Relaxed structures: GeSi3

Films of GeSi3 with (110) faces were cut to different thicknesses. Hydrogen caps every broken bond. The in-plane lattice was held at the bulk's, and all atoms relaxed.

The (110) surface of GeSi3 (I-42d), 3.9 Å film, hydrogen-capped, relaxed in HSE06:
16
Lattice="6.7286 0.0002 0 -2.2427 6.3438 0 0 0 17.4987" pbc="T T F"
H -1.532 5.803 6.544
H 2.952 2.708 6.585
H -0.679 2.886 6.571
H 1.534 6.025 6.594
Si 0.034 2.379 7.78
Si 2.23 3.186 7.802
Si 2.237 5.531 7.815
Ge 4.48 6.343 7.794
Si 3.352 0.014 9.696
Si 3.358 2.359 9.684
Ge 5.601 3.171 9.705
Si -1.087 5.551 9.719
H 2.655 2.853 10.905
H 1.83 5.88 10.913
H -1.8 6.058 10.928
H -0.41 2.631 10.954

The (110) surface of GeSi3 (I-42d), 3.9 Å film, hydrogen-capped, relaxed in PBEsol:
16
Lattice="6.7185 0 0 -2.2396 6.3342 0 0 0 17.4987" pbc="T T F"
H -1.52 5.785 6.545
H 2.959 2.697 6.577
H -0.69 2.886 6.563
H 1.522 6.026 6.588
Si 0.033 2.375 7.78
Si 2.228 3.181 7.802
Si 2.233 5.524 7.817
Ge 4.474 6.333 7.798
Si 3.348 0.014 9.697
Si 3.353 2.356 9.682
Ge 5.594 3.165 9.701
Si -1.087 5.542 9.718
H 2.642 2.859 10.911
H 1.839 5.864 10.922
H -1.81 6.054 10.935
H -0.4 2.618 10.954

The (110) surface of GeSi3 (I-42d), 3.9 Å film, hydrogen-capped, relaxed in r2SCAN:
16
Lattice="6.7282 0.0001 0 -2.2428 6.3434 0 0 0 17.4987" pbc="T T F"
H 2.953 2.706 6.586
H -0.681 2.881 6.571
H -1.534 5.804 6.555
H 1.537 6.029 6.596
Ge 6.721 0 7.801
Si 0.034 2.378 7.78
Si 2.23 3.186 7.802
Si 2.238 5.531 7.816
Si 3.352 0.014 9.696
Si 3.359 2.36 9.683
Ge 5.6 3.172 9.698
Si -1.088 5.549 9.719
H -0.412 2.632 10.944
H 2.658 2.857 10.903
H 1.831 5.878 10.912
H -1.802 6.052 10.928

The (110) surface of GeSi3 (I-42d), 7.8 Å film, hydrogen-capped, relaxed in HSE06:
24
Lattice="6.7286 0.0002 0 -2.2427 6.3438 0 0 0 21.3776" pbc="T T F"
H 2.955 2.708 6.577
H -0.676 2.898 6.564
H -1.531 5.8 6.551
H 1.526 6.016 6.596
Ge 6.716 0.005 7.794
Si 0.036 2.387 7.773
Si 2.237 3.18 7.8
Si 2.231 5.526 7.819
Si 3.361 0.001 9.722
Si 3.355 2.356 9.696
Ge -1.116 3.17 9.72
Si -1.108 5.571 9.746
Si 2.256 5.571 11.631
Si 6.726 0.001 11.656
Si -0.009 2.356 11.682
Ge 2.248 3.17 11.658
Ge 3.351 0.005 13.583
Si 3.4 2.387 13.604
Si 5.602 3.18 13.578
Si -1.134 5.526 13.559
H -0.409 2.708 14.801
H 2.689 2.899 14.814
H 1.833 5.8 14.827
H -1.839 6.016 14.781

The (110) surface of GeSi3 (I-42d), 7.8 Å film, hydrogen-capped, relaxed in PBEsol:
24
Lattice="6.7185 0 0 -2.2396 6.3342 0 0 0 21.3776" pbc="T T F"
H 2.964 2.695 6.573
H -0.688 2.902 6.563
H -1.518 5.783 6.554
H 1.513 6.016 6.591
Ge 6.705 0.005 7.801
Si 0.035 2.384 7.779
Si 2.236 3.174 7.803
Si 2.227 5.518 7.822
Si 3.356 0 9.724
Si 3.351 2.353 9.699
Ge -1.114 3.165 9.722
Si -1.108 5.563 9.748
Si 2.251 5.563 11.63
Si 6.715 0 11.654
Si -0.009 2.353 11.679
Ge 2.245 3.165 11.655
Ge 3.346 0.005 13.577
Si 3.394 2.384 13.599
Si 5.595 3.174 13.574
Si -1.133 5.518 13.555
H -0.396 2.695 14.805
H 2.671 2.902 14.815
H 1.841 5.783 14.823
H -1.847 6.016 14.786

The (110) surface of GeSi3 (I-42d), 7.8 Å film, hydrogen-capped, relaxed in r2SCAN:
24
Lattice="6.7282 0.0001 0 -2.2428 6.3434 0 0 0 21.3776" pbc="T T F"
H 2.955 2.705 6.579
H -0.678 2.895 6.568
H -1.532 5.803 6.559
H 1.528 6.019 6.596
Ge 6.714 0.006 7.8
Si 0.035 2.386 7.777
Si 2.237 3.179 7.801
Si 2.232 5.526 7.819
Si 3.361 0 9.722
Si 3.356 2.357 9.698
Ge -1.116 3.17 9.72
Si -1.109 5.569 9.746
Si 2.255 5.569 11.632
Si 6.725 0 11.656
Si -0.008 2.357 11.68
Ge 2.248 3.17 11.657
Ge 3.35 0.006 13.578
Si 3.399 2.386 13.6
Si 5.602 3.179 13.576
Si -1.132 5.526 13.559
H -0.409 2.705 14.799
H 2.686 2.895 14.809
H 1.832 5.803 14.819
H -1.836 6.019 14.782

The (110) surface of GeSi3 (I-42d), 11.6 Å film, hydrogen-capped, relaxed in HSE06:
32
Lattice="6.7286 0.0002 0 -2.2427 6.3438 0 0 0 25.2565" pbc="T T F"
H -1.531 5.801 6.547
H 2.953 2.709 6.575
H -0.677 2.897 6.562
H 1.527 6.018 6.593
Ge 6.717 0.005 7.792
Si 0.035 2.386 7.772
Si 2.235 3.181 7.798
Si 2.231 5.527 7.816
Si 3.361 0.003 9.718
Si 3.354 2.357 9.694
Ge -1.118 3.169 9.718
Si -1.106 5.57 9.743
Si 2.259 5.575 11.628
Si -0.015 2.354 11.685
Ge 2.243 3.173 11.658
Si -2.241 6.341 11.656
Ge 3.365 0.001 13.598
Si 3.38 2.403 13.628
Si -1.12 3.169 13.601
Si -1.136 5.526 13.571
Si 0.015 2.398 15.514
Si 2.24 3.175 15.538
Ge -2.239 6.341 15.539
Si 2.232 5.529 15.563
Si 3.353 2.355 17.44
Si 3.357 0.009 17.458
Ge 5.595 3.177 17.465
Si -1.087 5.558 17.485
H -0.41 2.629 18.71
H 2.648 2.846 18.663
H 1.832 5.881 18.681
H -1.798 6.069 18.695

The (110) surface of GeSi3 (I-42d), 11.6 Å film, hydrogen-capped, relaxed in PBEsol:
32
Lattice="6.7185 0 0 -2.2396 6.3342 0 0 0 25.2565" pbc="T T F"
H 2.962 2.696 6.575
H -0.689 2.9 6.563
H -1.519 5.784 6.553
H 1.515 6.017 6.592
Ge 6.707 0.004 7.802
Si 0.034 2.383 7.78
Si 2.233 3.176 7.806
Si 2.227 5.519 7.824
Si 3.356 0.003 9.724
Si 3.349 2.354 9.7
Ge -1.116 3.164 9.723
Si -1.105 5.561 9.748
Si 2.255 5.566 11.631
Si -0.014 2.351 11.686
Ge 2.24 3.168 11.659
Si -2.238 6.332 11.658
Ge 3.359 0.001 13.597
Si 3.375 2.399 13.626
Si -1.118 3.165 13.599
Si -1.134 5.518 13.571
Si 0.014 2.394 15.509
Si 2.236 3.17 15.533
Ge -2.235 6.331 15.533
Si 2.229 5.521 15.557
Si 3.347 2.352 17.432
Si 3.353 0.008 17.451
Ge 5.587 3.171 17.455
Si -1.086 5.55 17.476
H -0.399 2.617 18.703
H 2.634 2.85 18.664
H 1.842 5.863 18.682
H -1.809 6.067 18.693

The (110) surface of GeSi3 (I-42d), 11.6 Å film, hydrogen-capped, relaxed in r2SCAN:
32
Lattice="6.7282 0.0001 0 -2.2428 6.3434 0 0 0 25.2565" pbc="T T F"
H 2.954 2.706 6.577
H -0.679 2.893 6.566
H -1.533 5.804 6.555
H 1.53 6.02 6.594
Ge 6.715 0.006 7.798
Si 0.034 2.385 7.775
Si 2.236 3.181 7.8
Si 2.232 5.528 7.817
Si 3.361 0.003 9.719
Si 3.355 2.358 9.696
Ge -1.118 3.169 9.718
Si -1.107 5.567 9.743
Si 2.258 5.572 11.631
Si -0.013 2.355 11.683
Ge 2.243 3.173 11.658
Si -2.241 6.341 11.657
Ge 3.365 0.001 13.599
Si 3.38 2.401 13.626
Si -1.12 3.169 13.6
Si -1.135 5.527 13.574
Si 0.015 2.396 15.514
Si 2.239 3.174 15.537
Ge -2.239 6.341 15.538
Si 2.234 5.53 15.561
Si 3.354 2.356 17.439
Si 3.357 0.009 17.457
Ge 5.594 3.177 17.459
Si -1.088 5.557 17.481
H -0.412 2.632 18.701
H 2.651 2.849 18.662
H 1.832 5.878 18.679
H -1.801 6.065 18.691

The (110) surface of GeSi3 (I-42d), 15.5 Å film, hydrogen-capped, relaxed in HSE06:
40
Lattice="6.7286 0.0002 0 -2.2427 6.3438 0 0 0 29.1355" pbc="T T F"
H -1.531 5.8 6.545
H 2.953 2.709 6.572
H -0.677 2.897 6.559
H 1.527 6.018 6.591
Ge 6.716 0.005 7.79
Si 0.035 2.387 7.769
Si 2.236 3.181 7.796
Si 2.231 5.527 7.814
Si 3.361 0.002 9.717
Si 3.354 2.357 9.691
Ge -1.118 3.17 9.716
Si -1.107 5.57 9.741
Si 2.259 5.574 11.627
Si -0.014 2.355 11.683
Ge 2.244 3.173 11.656
Si -2.242 6.342 11.654
Ge 3.364 0 13.597
Si 3.383 2.401 13.625
Si -1.12 3.171 13.597
Si -1.137 5.527 13.569
Ge 6.728 0 15.538
Si 0.018 2.401 15.51
Si 2.244 3.172 15.539
Si 2.227 5.527 15.566
Si 3.35 2.355 17.453
Ge -1.12 3.172 17.48
Si -1.106 5.574 17.509
Si 1.122 6.342 17.481
Si 6.725 0.003 19.419
Si -0.01 2.357 19.444
Ge 2.247 3.17 19.42
Si 2.257 5.57 19.394
Ge 3.352 0.005 21.346
Si 5.6 3.181 21.34
Si -1.134 5.527 21.321
Si 3.399 2.387 21.366
H -1.838 6.017 22.544
H -0.411 2.709 22.563
H 2.688 2.897 22.576
H 1.833 5.801 22.59

The (110) surface of GeSi3 (I-42d), 15.5 Å film, hydrogen-capped, relaxed in PBEsol:
40
Lattice="6.7185 0 0 -2.2396 6.3342 0 0 0 29.1355" pbc="T T F"
H 2.962 2.697 6.575
H -0.689 2.901 6.565
H -1.519 5.784 6.555
H 1.514 6.017 6.594
Ge 6.706 0.005 7.803
Si 0.034 2.383 7.781
Si 2.234 3.175 7.806
Si 2.227 5.519 7.825
Si 3.355 0.002 9.725
Si 3.35 2.354 9.701
Ge -1.115 3.165 9.725
Si -1.106 5.561 9.75
Si 2.255 5.565 11.632
Si -0.013 2.352 11.687
Ge 2.24 3.168 11.66
Si -2.24 6.333 11.66
Ge 3.358 0 13.599
Si 3.378 2.397 13.626
Si -1.119 3.167 13.599
Si -1.135 5.519 13.572
Ge 6.717 0 15.537
Si 0.018 2.397 15.51
Si 2.241 3.167 15.537
Si 2.224 5.519 15.564
Si 3.346 2.352 17.448
Ge -1.119 3.168 17.475
Si -1.105 5.565 17.503
Si 1.12 6.333 17.476
Si 6.714 0.002 19.41
Si -0.01 2.354 19.435
Ge 2.244 3.165 19.411
Si 2.253 5.561 19.386
Ge 3.347 0.005 21.332
Si 5.593 3.175 21.329
Si -1.132 5.519 21.31
Si 3.393 2.383 21.354
H -1.845 6.017 22.542
H -0.397 2.697 22.56
H 2.67 2.901 22.571
H 1.84 5.784 22.58

The (110) surface of GeSi3 (I-42d), 15.5 Å film, hydrogen-capped, relaxed in r2SCAN:
40
Lattice="6.7282 0.0001 0 -2.2428 6.3434 0 0 0 29.1355" pbc="T T F"
H 2.953 2.706 6.575
H -0.679 2.894 6.564
H -1.533 5.804 6.554
H 1.529 6.02 6.592
Ge 6.715 0.006 7.796
Si 0.034 2.386 7.774
Si 2.236 3.181 7.798
Si 2.232 5.528 7.815
Si 3.36 0.002 9.718
Si 3.355 2.358 9.694
Ge -1.118 3.169 9.716
Si -1.107 5.568 9.741
Si 2.258 5.572 11.629
Si -0.013 2.356 11.681
Ge 2.244 3.172 11.656
Si -2.242 6.342 11.655
Ge 3.363 0 13.597
Si 3.381 2.399 13.623
Si -1.12 3.171 13.597
Si -1.136 5.528 13.572
Ge -0.001 0 15.539
Si 0.017 2.399 15.512
Si 2.244 3.171 15.538
Si 2.228 5.528 15.564
Si 3.351 2.356 17.454
Ge -1.12 3.172 17.48
Si -1.107 5.572 17.506
Si 1.122 6.342 17.48
Si 6.724 0.002 19.418
Si -0.009 2.358 19.442
Ge 2.246 3.17 19.419
Si 2.257 5.568 19.394
Ge 3.351 0.006 21.34
Si 5.6 3.181 21.338
Si -1.132 5.528 21.32
Si 3.398 2.386 21.362
H -1.835 6.02 22.543
H -0.411 2.706 22.561
H 2.685 2.894 22.571
H 1.831 5.804 22.582
